Relaxed structures: Ta2Si4C5

Hydrostatic pressure was applied to Ta2Si4C5. The atoms and the lattice relaxed at each pressure.

Ta2Si4C5 (R-3m), at 1.5 GPa, relaxed in rVV10:
{"group": "R-3m", "cell": {"a": 3.092, "c": 45.651}, "sites": [["C", "3a", 0, 0, 0], ["C", "6c", 0, 0, 0.122], ["C", "6c", 0, 0, 0.2687], ["Si", "6c", 0, 0, 0.0812], ["Si", "6c", 0, 0, 0.1954], ["Ta", "6c", 0, 0, 0.3595]]}

Ta2Si4C5 (R-3m), at 3 GPa, relaxed in rVV10:
{"group": "R-3m", "cell": {"a": 3.084, "c": 45.49}, "sites": [["C", "3a", 0, 0, 0], ["C", "6c", 0, 0, 0.1221], ["C", "6c", 0, 0, 0.2686], ["Si", "6c", 0, 0, 0.0813], ["Si", "6c", 0, 0, 0.1951], ["Ta", "6c", 0, 0, 0.3596]]}

Ta2Si4C5 (R-3m), at 4.5 GPa, relaxed in rVV10:
{"group": "R-3m", "cell": {"a": 3.077, "c": 45.342}, "sites": [["C", "3a", 0, 0, 0], ["C", "6c", 0, 0, 0.1223], ["C", "6c", 0, 0, 0.2685], ["Si", "6c", 0, 0, 0.0815], ["Si", "6c", 0, 0, 0.1949], ["Ta", "6c", 0, 0, 0.3597]]}
